Monoclinic Cu2In2Sb from first principles

The starting structure is that of In (I4/mmm), with 1/5 of the In replaced by Sb and 2/5 of the In replaced by Cu in one ordered arrangement.

We optimised the atoms and lattice with plane-wave PBEsol in our DFT code, keeping the symmetry. For comparison we relaxed it with the machine-learned potential PET-MAD-S 1.6.

Computing times, on virtual CPUs of a shared AMD EPYC server
Method | k-points | One run
PBEsol (our DFT code) | 11×11×7 | 65 s on 1 CPU
r2SCAN (VASP) | 11×11×7 | not given
HSE06 (our DFT code) | 10×10×7 | 59 s on 8 CPUs
PET-MAD-S 1.6 | n/a | under 1 s on 1 CPU
One run is the wall time to compute the 5-atom cell from scratch, at fixed geometry with those k-points, plus any analysis of its bands, orbitals and charges, which differs between methods.

The density of states is a broadened average over interpolated bands, and can be 20% or more from the value at the Fermi level itself.

{"space_group": "C2/m (No. 12)", "abc_angstrom": [9.28, 3.845, 6.132], "angles": [90, 112.84, 90], "sites": [["Cu", "4i", 0.0258, 0, 0.3211], ["In", "4i", 0.3107, 0, 0.3253], ["Sb", "2b", 0, 0.5, 0]]}

Property | Method and value
Formation energy (eV/atom) | PBEsol gives 0.093, PET-MAD-S 1.6 gives 0.090
Volume per atom (Å³) | PBEsol gives 20.17, PET-MAD-S 1.6 gives 20.70
Bulk modulus (GPa) | PBEsol gives 68, PET-MAD-S 1.6 gives 64
Density of states at E_F (states/eV per atom) | PBEsol gives 0.35
Shear modulus (GPa) | PBEsol gives 15, PET-MAD-S 1.6 gives 9
Debye temperature from elasticity (K) | PBEsol gives 169, PET-MAD-S 1.6 gives 133
Highest phonon at Γ (cm⁻¹) | PBEsol gives 214, PET-MAD-S 1.6 gives 214

It has no band gap in PBEsol. It has none in HSE06 either.

At 0 K, PBEsol finds no imaginary vibration at the zone centre. In PBEsol it is unstable against its elements.